Relaxed structures: ZrRu

Biaxial strain was applied to ZrRu in the (001) plane. Positive strain is tensile. The atoms and the rest of the lattice relaxed, so that the only stress is the imposed one.

ZrRu (Pm-3m), -2.4% biaxial strain in the (001) plane, relaxed in PBEsol (our DFT code):
{"group": "P4/mmm", "cell": {"a": 3.154, "c": 3.29}, "sites": [["Ru", "1a", 0, 0, 0], ["Zr", "1d", 0.5, 0.5, 0.5]]}

ZrRu (Pm-3m), -2.4% biaxial strain in the (001) plane, relaxed in LDA (VASP):
{"group": "P4/mmm", "cell": {"a": 3.135, "c": 3.272}, "sites": [["Ru", "1a", 0, 0, 0], ["Zr", "1d", 0.5, 0.5, 0.5]]}

ZrRu (Pm-3m), -2.4% biaxial strain in the (001) plane, relaxed in r2SCAN (our DFT code):
{"group": "P4/mmm", "cell": {"a": 3.182, "c": 3.312}, "sites": [["Ru", "1a", 0, 0, 0], ["Zr", "1d", 0.5, 0.5, 0.5]]}

ZrRu (Pm-3m), -2.4% biaxial strain in the (001) plane, relaxed in PBE (SIESTA):
{"group": "P4/mmm", "cell": {"a": 3.196, "c": 3.333}, "sites": [["Ru", "1a", 0, 0, 0], ["Zr", "1d", 0.5, 0.5, 0.5]]}

ZrRu (Pm-3m), -1.2% biaxial strain in the (001) plane, relaxed in PBEsol (our DFT code):
{"group": "P4/mmm", "cell": {"a": 3.193, "c": 3.26}, "sites": [["Ru", "1a", 0, 0, 0], ["Zr", "1d", 0.5, 0.5, 0.5]]}

ZrRu (Pm-3m), -1.2% biaxial strain in the (001) plane, relaxed in LDA (VASP):
{"group": "P4/mmm", "cell": {"a": 3.174, "c": 3.242}, "sites": [["Ru", "1a", 0, 0, 0], ["Zr", "1d", 0.5, 0.5, 0.5]]}

ZrRu (Pm-3m), -1.2% biaxial strain in the (001) plane, relaxed in r2SCAN (our DFT code):
{"group": "P4/mmm", "cell": {"a": 3.221, "c": 3.285}, "sites": [["Ru", "1a", 0, 0, 0], ["Zr", "1d", 0.5, 0.5, 0.5]]}

ZrRu (Pm-3m), -1.2% biaxial strain in the (001) plane, relaxed in PBE (SIESTA):
{"group": "P4/mmm", "cell": {"a": 3.235, "c": 3.302}, "sites": [["Ru", "1a", 0, 0, 0], ["Zr", "1d", 0.5, 0.5, 0.5]]}

ZrRu (Pm-3m), +1.2% biaxial strain in the (001) plane, relaxed in PBEsol (our DFT code):
{"group": "P4/mmm", "cell": {"a": 3.271, "c": 3.206}, "sites": [["Ru", "1a", 0, 0, 0], ["Zr", "1d", 0.5, 0.5, 0.5]]}

ZrRu (Pm-3m), +1.2% biaxial strain in the (001) plane, relaxed in LDA (VASP):
{"group": "P4/mmm", "cell": {"a": 3.251, "c": 3.185}, "sites": [["Ru", "1a", 0, 0, 0], ["Zr", "1d", 0.5, 0.5, 0.5]]}

ZrRu (Pm-3m), +1.2% biaxial strain in the (001) plane, relaxed in r2SCAN (our DFT code):
{"group": "P4/mmm", "cell": {"a": 3.299, "c": 3.238}, "sites": [["Ru", "1a", 0, 0, 0], ["Zr", "1d", 0.5, 0.5, 0.5]]}

ZrRu (Pm-3m), +1.2% biaxial strain in the (001) plane, relaxed in PBE (SIESTA):
{"group": "P4/mmm", "cell": {"a": 3.313, "c": 3.248}, "sites": [["Ru", "1a", 0, 0, 0], ["Zr", "1d", 0.5, 0.5, 0.5]]}

ZrRu (Pm-3m), +2.4% biaxial strain in the (001) plane, relaxed in PBEsol (our DFT code):
{"group": "P4/mmm", "cell": {"a": 3.309, "c": 3.184}, "sites": [["Ru", "1a", 0, 0, 0], ["Zr", "1d", 0.5, 0.5, 0.5]]}

ZrRu (Pm-3m), +2.4% biaxial strain in the (001) plane, relaxed in LDA (VASP):
{"group": "P4/mmm", "cell": {"a": 3.289, "c": 3.162}, "sites": [["Ru", "1a", 0, 0, 0], ["Zr", "1d", 0.5, 0.5, 0.5]]}

ZrRu (Pm-3m), +2.4% biaxial strain in the (001) plane, relaxed in r2SCAN (our DFT code):
{"group": "P4/mmm", "cell": {"a": 3.338, "c": 3.218}, "sites": [["Ru", "1a", 0, 0, 0], ["Zr", "1d", 0.5, 0.5, 0.5]]}

ZrRu (Pm-3m), +2.4% biaxial strain in the (001) plane, relaxed in PBE (SIESTA):
{"group": "P4/mmm", "cell": {"a": 3.353, "c": 3.227}, "sites": [["Ru", "1a", 0, 0, 0], ["Zr", "1d", 0.5, 0.5, 0.5]]}

ZrRu (Pm-3m), +2.4% biaxial strain in the (001) plane, other dimensions held, relaxed in PBEsol (our DFT code):
{"group": "P4/mmm", "cell": {"a": 3.309, "c": 3.232}, "sites": [["Ru", "1a", 0, 0, 0], ["Zr", "1d", 0.5, 0.5, 0.5]]}

ZrRu (Pm-3m), +2.4% biaxial strain in the (001) plane, other dimensions held, relaxed in LDA (VASP):
{"group": "P4/mmm", "cell": {"a": 3.289, "c": 3.212}, "sites": [["Ru", "1a", 0, 0, 0], ["Zr", "1d", 0.5, 0.5, 0.5]]}

ZrRu (Pm-3m), +2.4% biaxial strain in the (001) plane, other dimensions held, relaxed in r2SCAN (our DFT code):
{"group": "P4/mmm", "cell": {"a": 3.338, "c": 3.26}, "sites": [["Ru", "1a", 0, 0, 0], ["Zr", "1d", 0.5, 0.5, 0.5]]}

ZrRu (Pm-3m), +2.4% biaxial strain in the (001) plane, other dimensions held, relaxed in PBE (SIESTA):
{"group": "P4/mmm", "cell": {"a": 3.353, "c": 3.274}, "sites": [["Ru", "1a", 0, 0, 0], ["Zr", "1d", 0.5, 0.5, 0.5]]}
